Relaxed structures: MgMnTe2

A uniaxial stress strained MgMnTe2 along [001]. Positive strain is tensile. The atoms and the rest of the lattice relaxed, so that the only stress is the imposed one.

MgMnTe2 (P-4m2), -1.2% uniaxial strain along [001], spin-polarized, relaxed in PBE:
{"group": "P-4m2", "cell": {"a": 4.541, "c": 6.318}, "sites": [["Mg", "1a", 0, 0, 0], ["Mn", "1c", 0.5, 0.5, 0.5], ["Te", "2g", 0, 0.5, 0.7379]]}

MgMnTe2 (P-4m2), +1.2% uniaxial strain along [001], spin-polarized, relaxed in PBE:
{"group": "P-4m2", "cell": {"a": 4.497, "c": 6.471}, "sites": [["Mg", "1a", 0, 0, 0], ["Mn", "1c", 0.5, 0.5, 0.5], ["Te", "2g", 0, 0.5, 0.7385]]}

MgMnTe2 (P-4m2), +2.4% uniaxial strain along [001], spin-polarized, relaxed in PBE:
{"group": "P-4m2", "cell": {"a": 4.476, "c": 6.548}, "sites": [["Mg", "1a", 0, 0, 0], ["Mn", "1c", 0.5, 0.5, 0.5], ["Te", "2g", 0, 0.5, 0.7387]]}

MgMnTe2 (P-4m2), +2.4% uniaxial strain along [001], other dimensions held, spin-polarized, relaxed in PBE:
{"group": "P-4m2", "cell": {"a": 4.519, "c": 6.548}, "sites": [["Mg", "1a", 0, 0, 0], ["Mn", "1c", 0.5, 0.5, 0.5], ["Te", "2g", 0, 0.5, 0.7386]]}
